Relaxed structures: AlP

In AlP, a fraction x of the Al atoms was replaced by Ga. Every composition used one cell of 8 atoms with 4 of these sites, and the atoms and the lattice relaxed.

Al3GaP4 (P-43m), relaxed in PBE (VASP):
{"group": "P-43m", "cell": {"a": 5.506}, "sites": [["Al", "3c", 0, 0.5, 0.5], ["Ga", "1a", 0, 0, 0], ["P", "4e", 0.2507, 0.2507, 0.7493]]}

AlGaP2 (P-4m2), relaxed in PBE (VASP):
{"group": "P-4m2", "cell": {"a": 3.894, "c": 5.502}, "sites": [["Al", "1c", 0.5, 0.5, 0.5], ["Ga", "1a", 0, 0, 0], ["P", "2g", 0, 0.5, 0.2513]]}

AlGa3P4 (P-43m), relaxed in PBE (VASP):
{"group": "P-43m", "cell": {"a": 5.505}, "sites": [["Al", "1b", 0.5, 0.5, 0.5], ["Ga", "3d", 0, 0, 0.5], ["P", "4e", 0.2505, 0.2505, 0.2505]]}
